Relaxed structures: CsNaTe

Films of CsNaTe with (100) faces were cut to different thicknesses. Each has the bulk's composition, and bare surfaces. The in-plane lattice was held at the bulk's, and all atoms relaxed.

CsNaTe (P4/nmm), relaxed in HSE06 (our DFT code):
{"group": "P4/nmm", "origin": 2, "cell": {"a": 5.328, "c": 8.603}, "sites": [["Cs", "2c", 0.25, 0.25, 0.6578], ["Na", "2a", 0.25, 0.75, 0], ["Te", "2c", 0.25, 0.25, 0.1999]]}

CsNaTe (P4/nmm), relaxed in PBEsol (VASP):
{"group": "P4/nmm", "origin": 2, "cell": {"a": 5.246, "c": 8.518}, "sites": [["Cs", "2c", 0.25, 0.25, 0.6559], ["Na", "2a", 0.25, 0.75, 0], ["Te", "2c", 0.25, 0.25, 0.2038]]}

CsNaTe (P4/nmm), relaxed in r2SCAN (our DFT code):
{"group": "P4/nmm", "origin": 2, "cell": {"a": 5.329, "c": 8.589}, "sites": [["Cs", "2c", 0.25, 0.25, 0.6565], ["Na", "2a", 0.25, 0.75, 0], ["Te", "2c", 0.25, 0.25, 0.1989]]}

The (100) surface of CsNaTe (P4/nmm), 5.2 Å film, relaxed in HSE06 (our DFT code):
6
Lattice="5.3265 0 0 0 8.6067 0 0 0 15.6219" pbc="T T F"
Cs 2.663 3.239 6.051
Na 0 7.973 6.785
Te 2.663 6.64 7.269
Te 0 1.966 8.353
Na 2.663 0.634 8.837
Cs 0 5.367 9.571

The (100) surface of CsNaTe (P4/nmm), 5.2 Å film, relaxed in PBEsol (VASP):
6
Lattice="5.2451 0 0 0 8.5172 0 0 0 15.6219" pbc="T T F"
Cs 2.623 3.208 6.041
Na 0 7.888 6.766
Te 2.623 6.536 7.321
Te 0 1.981 8.301
Na 2.623 0.629 8.856
Cs 0 5.309 9.581

The (100) surface of CsNaTe (P4/nmm), 5.2 Å film, relaxed in r2SCAN (our DFT code):
6
Lattice="5.3273 0 0 0 8.5945 0 0 0 15.6219" pbc="T T F"
Cs 2.664 3.205 6.042
Na 0 7.971 6.773
Te 2.664 6.639 7.232
Te 0 1.956 8.39
Na 2.664 0.624 8.849
Cs 0 5.389 9.58

The (100) surface of CsNaTe (P4/nmm), 7.9 Å film, relaxed in HSE06 (our DFT code):
9
Lattice="5.3265 0 0 0 8.6067 0 0 0 18.2438" pbc="T T F"
Cs 2.663 3.142 6.535
Te 2.663 6.945 6.536
Na 0 8.258 6.542
Na 2.663 0.02 9.122
Te 0 1.836 9.122
Cs 0 5.693 9.122
Cs 2.663 3.142 11.708
Te 2.663 6.945 11.708
Na 0 8.258 11.702

The (100) surface of CsNaTe (P4/nmm), 7.9 Å film, relaxed in PBEsol (VASP):
9
Lattice="5.2451 0 0 0 8.5172 0 0 0 18.2438" pbc="T T F"
Na 0 8.193 6.527
Cs 2.623 3.116 6.596
Te 2.623 6.838 6.564
Na 2.623 0.01 9.122
Te 0 1.832 9.122
Cs 0 5.642 9.122
Cs 2.623 3.116 11.648
Te 2.623 6.838 11.68
Na 0 8.193 11.717

The (100) surface of CsNaTe (P4/nmm), 7.9 Å film, relaxed in r2SCAN (our DFT code):
9
Lattice="5.3273 0 0 0 8.5945 0 0 0 18.2438" pbc="T T F"
Cs 2.664 3.131 6.517
Te 2.664 6.944 6.534
Na 0 8.256 6.555
Na 2.664 0.025 9.122
Te 0 1.816 9.122
Cs 0 5.673 9.122
Cs 2.664 3.131 11.727
Te 2.664 6.944 11.71
Na 0 8.256 11.689

The (100) surface of CsNaTe (P4/nmm), 10.5 Å film, relaxed in HSE06 (our DFT code):
12
Lattice="5.3265 0 0 0 8.6067 0 0 0 20.8657" pbc="T T F"
Cs 2.663 2.871 6.399
Na 0 7.932 6.586
Te 2.663 6.571 6.734
Te 0 1.609 8.863
Na 2.663 8.49 9.127
Cs 0 5.525 9.332
Cs 2.663 3.082 11.533
Na 0 0.117 11.738
Te 2.663 6.998 12.003
Te 0 2.036 14.132
Na 2.663 0.675 14.28
Cs 0 5.736 14.467

The (100) surface of CsNaTe (P4/nmm), 10.5 Å film, relaxed in PBEsol (VASP):
12
Lattice="5.2451 0 0 0 8.5172 0 0 0 20.8657" pbc="T T F"
Cs 2.623 2.845 6.458
Na 0 7.873 6.608
Te 2.623 6.477 6.791
Te 0 1.624 8.88
Na 2.623 8.406 9.15
Cs 0 5.459 9.355
Cs 2.623 3.058 11.511
Na 0 0.111 11.715
Te 2.623 6.893 11.985
Te 0 2.04 14.074
Na 2.623 0.644 14.258
Cs 0 5.673 14.408

The (100) surface of CsNaTe (P4/nmm), 10.5 Å film, relaxed in r2SCAN (our DFT code):
12
Lattice="5.3273 0 0 0 8.5945 0 0 0 20.8657" pbc="T T F"
Cs 2.664 2.832 6.368
Na 0 7.896 6.6
Te 2.664 6.539 6.749
Te 0 1.586 8.86
Na 2.664 8.472 9.134
Cs 0 5.494 9.362
Cs 2.664 3.1 11.504
Na 0 0.122 11.732
Te 2.664 7.008 12.005
Te 0 2.055 14.116
Na 2.664 0.699 14.266
Cs 0 5.762 14.497

The (100) surface of CsNaTe (P4/nmm), 13.1 Å film, relaxed in HSE06 (our DFT code):
15
Lattice="5.3265 0 0 0 8.6067 0 0 0 23.4876" pbc="T T F"
Cs 2.663 3.101 6.443
Na 0 8.183 6.515
Te 2.663 6.847 6.567
Na 2.663 0.041 9.044
Te 0 1.803 8.964
Cs 0 5.686 9.184
Na 0 0.103 11.744
Cs 2.663 2.997 11.744
Te 2.663 7.03 11.744
Cs 0 5.686 14.304
Na 2.663 0.041 14.444
Te 0 1.803 14.524
Te 2.663 6.847 16.92
Cs 2.663 3.101 17.045
Na 0 8.183 16.973

The (100) surface of CsNaTe (P4/nmm), 13.1 Å film, relaxed in PBEsol (VASP):
15
Lattice="5.2451 0 0 0 8.5172 0 0 0 23.4876" pbc="T T F"
Cs 2.623 3.068 6.532
Te 2.623 6.745 6.636
Na 0 8.122 6.556
Te 0 1.808 9.005
Na 2.623 0.036 9.086
Cs 0 5.621 9.213
Na 0 0.101 11.744
Cs 2.623 2.993 11.744
Te 2.623 6.917 11.744
Cs 0 5.621 14.274
Na 2.623 0.036 14.402
Te 0 1.808 14.483
Te 2.623 6.745 16.852
Na 0 8.122 16.931
Cs 2.623 3.068 16.956

The (100) surface of CsNaTe (P4/nmm), 13.1 Å film, relaxed in r2SCAN (our DFT code):
15
Lattice="5.3273 0 0 0 8.5945 0 0 0 23.4876" pbc="T T F"
Cs 2.664 3.084 6.421
Na 0 8.178 6.524
Te 2.664 6.845 6.566
Na 2.664 0.045 9.05
Te 0 1.789 8.968
Cs 0 5.668 9.185
Na 0 0.107 11.744
Cs 2.664 3.014 11.744
Te 2.664 7.028 11.744
Cs 0 5.668 14.303
Na 2.664 0.045 14.438
Te 0 1.789 14.519
Te 2.664 6.845 16.922
Na 0 8.178 16.963
Cs 2.664 3.084 17.067
